Relaxed structures: TiS5

In TiS5, every Ti atom was replaced by Zr or Hf. Each began in the structure of TiS5, and the atoms and the lattice relaxed within its symmetry.

TiS5 (Cmcm), relaxed in rev-vdW-DF2 (VASP):
{"group": "Cmcm", "cell": {"a": 3.349, "b": 12.718, "c": 11.314}, "sites": [["S", "4c", 0, 0.1777, 0.25], ["S", "8f", 0, 0.2809, 0.5588], ["S", "8f", 0, 0.4362, 0.1583], ["Ti", "4c", 0, 0.1805, 0.75]]}

ZrS5 (Cmcm), unstable to distortion according to a learned potential, relaxed in rev-vdW-DF2 (VASP):
{"group": "Cmcm", "cell": {"a": 3.511, "b": 13.098, "c": 11.552}, "sites": [["S", "4c", 0, 0.1825, 0.25], ["S", "8f", 0, 0.2788, 0.5554], ["S", "8f", 0, 0.4479, 0.1586], ["Zr", "4c", 0, 0.173, 0.75]]}

HfS5 (Cmcm), unstable to distortion according to a learned potential, relaxed in rev-vdW-DF2 (VASP):
{"group": "Cmcm", "cell": {"a": 3.484, "b": 13.026, "c": 11.518}, "sites": [["Hf", "4c", 0, 0.1753, 0.75], ["S", "4c", 0, 0.1806, 0.25], ["S", "8f", 0, 0.2794, 0.5559], ["S", "8f", 0, 0.4446, 0.1579]]}

HfS5 (Cmcm), held on the lattice of TiS5, relaxed in r2SCAN+D3(BJ) (VASP):
{"group": "Cmcm", "cell": {"a": 3.341, "b": 12.746, "c": 11.314}, "sites": [["Hf", "4c", 0, 0.1748, 0.75], ["S", "4c", 0, 0.1772, 0.25], ["S", "8f", 0, 0.2805, 0.5555], ["S", "8f", 0, 0.4495, 0.1575]]}

HfS5 (Cmcm), held on the lattice of TiS5, relaxed in rev-vdW-DF2 (VASP):
{"group": "Cmcm", "cell": {"a": 3.349, "b": 12.718, "c": 11.314}, "sites": [["Hf", "4c", 0, 0.176, 0.75], ["S", "4c", 0, 0.174, 0.25], ["S", "8f", 0, 0.2825, 0.5561], ["S", "8f", 0, 0.4486, 0.156]]}
